Relaxed structures: RuCoPbO6

The Co and Ru atoms of RuCoPbO6 were arranged in different patterns on the sites that they share. All patterns used one cell of 18 atoms with 4 of these sites, and the atoms and the lattice relaxed.

RuCoPbO6 (P312), spin-polarized, relaxed in PBEsol (GPAW):
{"group": "P312", "cell": {"a": 5.047, "c": 4.878}, "sites": [["Co", "1b", 0, 0, 0.5], ["O", "6l", 0.3269, 0.0468, 0.7109], ["Pb", "1c", "1/3", "2/3", 0], ["Ru", "1f", "2/3", "1/3", 0.5]]}

RuCoPbO6 (P-31c), spin-polarized, relaxed in PBEsol (GPAW):
{"group": "P-31c", "cell": {"a": 5.047, "c": 9.754}, "sites": [["Co", "2c", "1/3", "2/3", 0.25], ["O", "12i", 0.0067, 0.3868, 0.1445], ["Pb", "2b", 0, 0, 0], ["Ru", "2d", "1/3", "2/3", 0.75]]}
